Relaxed structures: FeNbTe3

Sheets with different numbers of layers were taken from layered FeNbTe3, stacked as in the bulk. Each sheet stands free in vacuum, and its atoms and in-plane lattice relaxed.

A sheet of FeNbTe3 (P21/m), 1 layer, spin-polarized, relaxed in PBE+D3(BJ) (VASP):
10
Lattice="3.3819 0 0 0 10.2726 0 0 0 17.4411" pbc="T T F"
Te 2.536 2.441 6.441
Te 2.536 9.131 6.968
Te 0.845 5.736 7.118
Fe 2.536 0.954 8.535
Nb 0.845 3.155 8.502
Nb 2.536 7.118 8.939
Fe 0.845 9.318 8.906
Te 2.536 4.536 10.323
Te 0.845 1.141 10.473
Te 0.845 7.832 11.001

A sheet of FeNbTe3 (P21/m), 2 layers, spin-polarized, relaxed in PBE+D3(BJ) (VASP):
20
Lattice="3.3967 0 0 0 10.2749 0 0 0 24.1925" pbc="T T F"
Te 2.548 2.445 6.408
Te 2.548 9.126 6.927
Te 0.849 5.726 7.053
Fe 2.548 0.947 8.487
Nb 0.849 3.161 8.464
Nb 2.548 7.094 8.88
Fe 0.849 9.313 8.854
Te 2.548 4.529 10.29
Te 0.849 1.139 10.399
Te 0.849 7.795 10.911
Te 2.548 9.904 13.281
Te 2.548 6.285 13.794
Te 0.849 2.895 13.903
Nb 0.849 0.33 15.313
Fe 2.548 8.386 15.339
Nb 2.548 4.263 15.729
Fe 0.849 6.478 15.705
Te 2.548 1.698 17.139
Te 0.849 8.573 17.265
Te 0.849 4.979 17.785
